Trigonal Co3Ga4 from first principles

The starting structure is a calculated one from the Alexandria database (agm005534266).

Our DFT code relaxed the cell in r2SCAN, with our DFT code's soft PAW datasets, plane waves to 500 eV, Gaussian smearing of 0.1 eV. That geometry also served for the hybrid HSE06 (our DFT code). A copy was also relaxed with PBEsol (our DFT code).

Computing times, on virtual CPUs of a shared AMD EPYC server
Method | k-points | One run
r2SCAN (our DFT code) | 11×11×11 | 98 s on 1 CPU
r2SCAN (VASP) | 11×11×11 | not given
PBEsol (our DFT code) | 11×11×11 | 71 s on 1 CPU
v2-sregTM (VASP) | 11×11×11 | not given
r2SCAN+rVV10 (our DFT code) | 11×11×11 | 68 s on 1 CPU
HSE06 (our DFT code) | 10×10×10 | 3.1 min on 12 CPUs
One run is the wall time to compute the 7-atom cell from scratch, at fixed geometry with those k-points, plus any analysis of its bands, orbitals and charges, which differs between methods.

The properties listed below are for a state with no moment on Co. HSE06 tends to make a metal's bands too wide and its moments too large, so a GGA is often nearer to measurement. The density of states is a broadened average over interpolated bands, and can be 20% or more from the value at the Fermi level itself.

The crystal is trigonal (R-3m). Its primitive cell in JSON:
{"lattice_angstrom": [[2.0032, 3.4696, 0.0], [-4.0064, 0.0, 0.0], [0.0, -2.3131, 6.4186]], "species": ["Co", "Co", "Co", "Ga", "Ga", "Ga", "Ga"], "fractional": [[0.0, 0.0, 0.0], [0.5102, 0.2551, 0.7653], [0.4898, 0.7449, 0.2347], [0.2591, 0.1295, 0.3886], [0.7409, 0.8705, 0.6114], [0.7633, 0.3817, 0.145], [0.2367, 0.6183, 0.855]]}

At 0 K, PBEsol finds no imaginary vibration at the zone centre.

Property | Method and value
Formation energy (eV/atom) | r2SCAN gives −0.172, PBEsol gives −0.313
Volume per atom (Å³) | r2SCAN gives 12.75, PBEsol gives 12.67
Bulk modulus (GPa) | PBEsol gives 167
Density of states at E_F (states/eV per atom) | r2SCAN gives 0.69, HSE06 gives 0.48, PBEsol gives 0.71
Shear modulus (GPa) | PBEsol gives 77
Debye temperature from elasticity (K) | PBEsol gives 429

It has no band gap in r2SCAN, and the states at the Fermi level are mainly Co d. It has none in HSE06 either.